Orthorhombic Cu5Ag5Sn2 from first principles

Cu5Ag5Sn2 was derived from Pd5Sn (Cmmm) by making a 1 + 1 superlattice of Pd and Ag (100) planes, then rearranging the Ag and Pd atoms into a pattern of space group Pmmm, then replacing Pd by Cu.

The geometry is from r2SCAN (VASP, 500 eV cutoff) under symmetry constraints. Values from PBEsol (VASP) and the machine-learned potential SevenNet-0 follow a separate relaxation.

Computing times, on virtual CPUs of a shared Intel Xeon server
Method | k-points | One run
r2SCAN (VASP) | 8×8×3 | not given
r2SCAN (GPAW) | 8×8×3 | 5 min on 8 CPUs
PBEsol (VASP) | 8×8×3 | not given
MS-B86bl (VASP) | 8×8×3 | not given
SevenNet-0 | n/a | under 1 s on 1 CPU
One run is the wall time to compute the 12-atom cell from scratch, at fixed geometry with those k-points, plus any analysis of its bands, orbitals and charges, which differs between methods.

The density of states is a broadened average over interpolated bands, and can be 20% or more from the value at the Fermi level itself.

The crystal is orthorhombic (Pmmm). Its primitive cell in extended XYZ format, in Å:
12
Lattice="-4.1012 0 0 0 0 -4.135 0 -11.1409 0" pbc="T T T"
Ag 0 0 0
Ag 0 -8.95 -2.068
Ag 0 -2.191 -2.068
Ag -2.051 -2.145 0
Ag -2.051 -8.996 0
Cu 0 -5.57 -2.068
Cu 0 -3.913 0
Cu 0 -7.228 0
Cu -2.051 -7.198 -2.068
Cu -2.051 -3.943 -2.068
Sn -2.051 -5.57 0
Sn -2.051 0 -2.068

Formation energy (eV/atom): r2SCAN gives 0.078, PBEsol gives 0.028, SevenNet-0 gives 0.040
Volume per atom (Å³): r2SCAN gives 15.74, PBEsol gives 15.33, SevenNet-0 gives 16.39
Bulk modulus (GPa): SevenNet-0 gives 91
Density of states within 0.4 eV of E_F (states/eV per atom): r2SCAN gives 0.27, PBEsol gives 0.28

It has no band gap in r2SCAN.

At 0 K, SevenNet-0 finds a vibration that is very soft or unstable. In r2SCAN it is unstable against its elements.